Relaxed structures: P4S3Se3

One point defect at a time was put into P4S3Se3: S vacancy (2-fold site); S vacancy (3-fold site). The perfect cell has 30 atoms. Its lattice was held, and the atoms relaxed.

A neutral S vacancy (2-fold site) in P4S3Se3 (Cm), 30-atom cell, relaxed in PBE+D3(BJ) (GPAW):
29
Lattice="-6.4018 -5.2186 -0.0796 6.4018 -5.2186 0.0796 -0.4322 0 8.9082" pbc="T T T"
Se -1.621 -8.689 0.255
Se -1.621 -5.228 0.255
Se -1.726 -1.74 0.297
P -3.859 -5.222 1.165
P 2.543 -3.476 1.244
P 2.514 -6.958 1.309
S -6.056 -5.231 2.532
S 0.346 -3.466 2.611
Se -3.095 -6.958 2.939
Se -3.162 -3.503 2.974
Se 3.24 -5.194 3.054
P 1.031 -8.746 3.708
P 1.031 -5.17 3.708
P 1.129 -1.74 3.805
P -1.622 -8.713 5.131
P -1.622 -5.204 5.131
P -1.654 -1.74 5.122
S 2.795 -6.958 6.042
S -3.587 -5.208 5.982
S 2.815 -3.489 6.062
S -0.767 -6.958 6.317
S -0.778 -3.468 6.31
S 5.624 -5.23 6.389
P -2.91 -6.958 7.593
P 3.446 -5.197 7.647
P -2.956 -3.501 7.568
Se 1.233 -8.73 8.6
Se 1.233 -5.186 8.6
Se 1.224 -1.74 8.623

A neutral S vacancy (3-fold site) in P4S3Se3 (Cm), 30-atom cell, relaxed in PBE+D3(BJ) (GPAW):
29
Lattice="-6.4018 -5.2186 -0.0796 6.4018 -5.2186 0.0796 -0.4322 0 8.9082" pbc="T T T"
Se -1.672 -8.67 0.221
Se -1.663 -5.219 0.185
Se -1.672 -1.767 0.221
P -3.894 -5.219 1.173
P 2.572 -6.967 1.29
P 2.572 -3.47 1.29
S -6.006 -5.219 2.632
S 0.38 -6.968 2.712
S 0.38 -3.469 2.712
Se -3.015 -6.97 2.913
Se -3.015 -3.468 2.913
Se 3.35 -5.219 2.953
P 1.224 -8.683 3.881
P 1.208 -5.219 3.872
P 1.224 -1.755 3.881
P -1.705 -8.639 5.138
P -1.724 -5.219 5.108
P -1.705 -1.798 5.138
S -3.678 -5.219 5.911
S 2.714 -6.958 5.987
S 2.714 -3.479 5.987
S -0.869 -6.986 6.271
S -0.869 -3.451 6.271
P 3.442 -5.219 7.521
P -3.003 -6.958 7.594
P -3.003 -3.48 7.594
Se 1.167 -8.731 8.643
Se 1.303 -5.219 8.568
Se 1.167 -1.706 8.643
